Crystal record: Ba3La6CoCu2 (P-31c)

This crystal was derived from BaLa2Co (P-3m1) by replacing 66.7% of the Co by Cu in an ordered pattern, then rearranging the Cu and Co atoms into a pattern of space group P-31c.

How was it computed?
Our DFT code relaxed the cell in r2SCAN, with our DFT code's soft PAW datasets, plane waves to 500 eV, Gaussian smearing of 0.1 eV. That geometry also served for the hybrid HSE06 (our DFT code). A copy was also relaxed with PBEsol (our DFT code).

Computing times, on virtual CPUs of a shared AMD EPYC server
Method | k-points | One run
r2SCAN (our DFT code) | 5×5×2 | 2.1 min on 2 CPUs
r2SCAN (VASP) | 5×5×2 | not given
PBEsol (our DFT code) | 5×5×2 | 2.1 min on 2 CPUs
r2SCAN+rVV10 (our DFT code) | 5×5×2 | 47 s on 4 CPUs
HSE06 (our DFT code) | 5×5×2 | 77 s on 16 CPUs
HSEsol (our DFT code) | 5×5×2 | 1.8 min on 16 CPUs
One run is the wall time to compute the 24-atom cell from scratch, at fixed geometry with those k-points, plus any analysis of its bands, orbitals and charges, which differs between methods.

A machine-learned potential finds that this structure, once disturbed, distorts and gains at least 19 meV per atom. The properties listed below are for a state with no moment on Co. HSE06 tends to make a metal's bands too wide and its moments too large, so a GGA is often nearer to measurement. The density of states is a broadened average over interpolated bands, and can be 20% or more from the value at the Fermi level itself. The k-mesh alone can make changes of about 3% in the density of states, so its trend here is hardly resolved.

Where are the atoms?
data_Ba3La6CoCu2
_symmetry_space_group_name_H-M 'P-31c'
_symmetry_Int_Tables_number 163
_cell_length_a 7.405
_cell_length_b 7.405
_cell_length_c 19.667
_cell_angle_alpha 90
_cell_angle_beta 90
_cell_angle_gamma 120
loop_
_atom_site_label
_atom_site_fract_x
_atom_site_fract_y
_atom_site_fract_z
Cu1 0 0 0.25
Cu2 0.6667 0.3333 0.25
Co1 0.3333 0.6667 0.25
Ba1 0 0 0
Ba2 0.6667 0.3333 0.0119
La1 0.0247 0.3558 0.1736

What does the calculation predict?
Formation energy (eV/atom): r2SCAN gives 0.062, PBEsol gives 0.062
Volume per atom (Å³): r2SCAN gives 38.92, PBEsol gives 35.97
Density of states within 0.4 eV of E_F (states/eV per atom): r2SCAN gives 1.49, HSE06 gives 1.29, PBEsol gives 1.51

It has no band gap in r2SCAN. It has none in HSE06 or HSEsol either.

What is known of its stability?
At 0 K, PBEsol finds it unstable, with imaginary vibration at the zone centre (down to 37i cm⁻¹). In r2SCAN it is unstable against its elements.